Relaxed structures: Sr2SH2

Shear strain was applied to Sr2SH2 between [1-100] and [0001]. The strain is the decrease of the right angle between them, in hundredths of a radian. Indices refer to the conventional cell of the ordered crystal (P-3m1). Only the atoms relaxed in the strained cells.

Sr2SH2 (P-3m1), relaxed in HSE06 (VASP):
{"group": "P-3m1", "cell": {"a": 4.213, "c": 6.873}, "sites": [["H", "2d", "1/3", "2/3", 0.3807], ["S", "1a", 0, 0, 0], ["Sr", "2d", "1/3", "2/3", 0.7465]]}

Sr2SH2 (P-3m1), relaxed in SG4 (VASP):
{"group": "P-3m1", "cell": {"a": 4.17, "c": 6.805}, "sites": [["H", "2d", "1/3", "2/3", 0.3797], ["S", "1a", 0, 0, 0], ["Sr", "2d", "1/3", "2/3", 0.7463]]}

Sr2SH2 (P-3m1), relaxed in vdW-DF-cx (SIESTA):
{"group": "P-3m1", "cell": {"a": 4.19, "c": 6.855}, "sites": [["H", "2d", "1/3", "2/3", 0.3797], ["S", "1a", 0, 0, 0], ["Sr", "2d", "1/3", "2/3", 0.746]]}

Sr2SH2 (P-3m1), +2.25% shear strain between [1-100] and [0001], relaxed in HSE06 (VASP):
{"group": "C2/m", "cell": {"a": 7.298, "b": 4.213, "c": 6.873, "beta": 91.29}, "sites": [["H", "4i", 0.1684, 0.5, 0.3807], ["S", "2a", 0, 0, 0], ["Sr", "4i", 0.1651, 0.5, 0.7464]]}

Sr2SH2 (P-3m1), +2.25% shear strain between [1-100] and [0001], relaxed in PBEsol (GPAW):
{"group": "C2/m", "cell": {"a": 7.212, "b": 4.164, "c": 6.8, "beta": 91.29}, "sites": [["H", "4i", 0.1689, 0.5, 0.38], ["S", "2a", 0, 0, 0], ["Sr", "4i", 0.1649, 0.5, 0.746]]}

Sr2SH2 (P-3m1), +2.25% shear strain between [1-100] and [0001], relaxed in r2SCAN (VASP):
{"group": "C2/m", "cell": {"a": 7.305, "b": 4.217, "c": 6.886, "beta": 91.29}, "sites": [["H", "4i", 0.1685, 0.5, 0.3806], ["S", "2a", 0, 0, 0], ["Sr", "4i", 0.165, 0.5, 0.7461]]}

Sr2SH2 (P-3m1), +2.25% shear strain between [1-100] and [0001], relaxed in vdW-DF-cx (SIESTA):
{"group": "C2/m", "cell": {"a": 7.255, "b": 4.189, "c": 6.858, "beta": 91.29}, "sites": [["H", "4i", 0.1689, 0.5, 0.3798], ["S", "2a", 0, 0, 0], ["Sr", "4i", 0.1649, 0.5, 0.7459]]}

Sr2SH2 (P-3m1), +4.5% shear strain between [1-100] and [0001], relaxed in HSE06 (VASP):
{"group": "C2/m", "cell": {"a": 7.3, "b": 4.213, "c": 6.874, "beta": 92.58}, "sites": [["H", "4i", 0.1704, 0.5, 0.3809], ["S", "2a", 0, 0, 0], ["Sr", "4i", 0.1635, 0.5, 0.7463]]}

Sr2SH2 (P-3m1), +4.5% shear strain between [1-100] and [0001], relaxed in PBEsol (GPAW):
{"group": "C2/m", "cell": {"a": 7.214, "b": 4.164, "c": 6.801, "beta": 92.58}, "sites": [["H", "4i", 0.1714, 0.5, 0.3801], ["S", "2a", 0, 0, 0], ["Sr", "4i", 0.1631, 0.5, 0.7459]]}

Sr2SH2 (P-3m1), +4.5% shear strain between [1-100] and [0001], relaxed in r2SCAN (VASP):
{"group": "C2/m", "cell": {"a": 7.306, "b": 4.217, "c": 6.887, "beta": 92.58}, "sites": [["H", "4i", 0.1706, 0.5, 0.3807], ["S", "2a", 0, 0, 0], ["Sr", "4i", 0.1634, 0.5, 0.746]]}

Sr2SH2 (P-3m1), +4.5% shear strain between [1-100] and [0001], relaxed in vdW-DF-cx (SIESTA):
{"group": "C2/m", "cell": {"a": 7.257, "b": 4.189, "c": 6.859, "beta": 92.58}, "sites": [["H", "4i", 0.1713, 0.5, 0.3799], ["S", "2a", 0, 0, 0], ["Sr", "4i", 0.1631, 0.5, 0.7458]]}

Sr2SH2 (P-3m1), +6.75% shear strain between [1-100] and [0001], relaxed in HSE06 (VASP):
{"group": "C2/m", "cell": {"a": 7.302, "b": 4.213, "c": 6.876, "beta": 93.87}, "sites": [["H", "4i", 0.1725, 0.5, 0.3811], ["S", "2a", 0, 0, 0], ["Sr", "4i", 0.1619, 0.5, 0.7461]]}

Sr2SH2 (P-3m1), +6.75% shear strain between [1-100] and [0001], relaxed in PBEsol (GPAW):
{"group": "C2/m", "cell": {"a": 7.216, "b": 4.164, "c": 6.804, "beta": 93.87}, "sites": [["H", "4i", 0.1742, 0.5, 0.3803], ["S", "2a", 0, 0, 0], ["Sr", "4i", 0.1613, 0.5, 0.7457]]}

Sr2SH2 (P-3m1), +6.75% shear strain between [1-100] and [0001], relaxed in r2SCAN (VASP):
{"group": "C2/m", "cell": {"a": 7.308, "b": 4.217, "c": 6.889, "beta": 93.87}, "sites": [["H", "4i", 0.1729, 0.5, 0.3809], ["S", "2a", 0, 0, 0], ["Sr", "4i", 0.1617, 0.5, 0.7458]]}

Sr2SH2 (P-3m1), +6.75% shear strain between [1-100] and [0001], relaxed in SG4 (VASP):
{"group": "C2/m", "cell": {"a": 7.226, "b": 4.17, "c": 6.81, "beta": 93.87}, "sites": [["H", "4i", 0.1742, 0.5, 0.3801], ["S", "2a", 0, 0, 0], ["Sr", "4i", 0.1613, 0.5, 0.746]]}

Sr2SH2 (P-3m1), +6.75% shear strain between [1-100] and [0001], relaxed in vdW-DF-cx (SIESTA):
{"group": "C2/m", "cell": {"a": 7.259, "b": 4.189, "c": 6.861, "beta": 93.87}, "sites": [["H", "4i", 0.1741, 0.5, 0.3801], ["S", "2a", 0, 0, 0], ["Sr", "4i", 0.1613, 0.5, 0.7456]]}
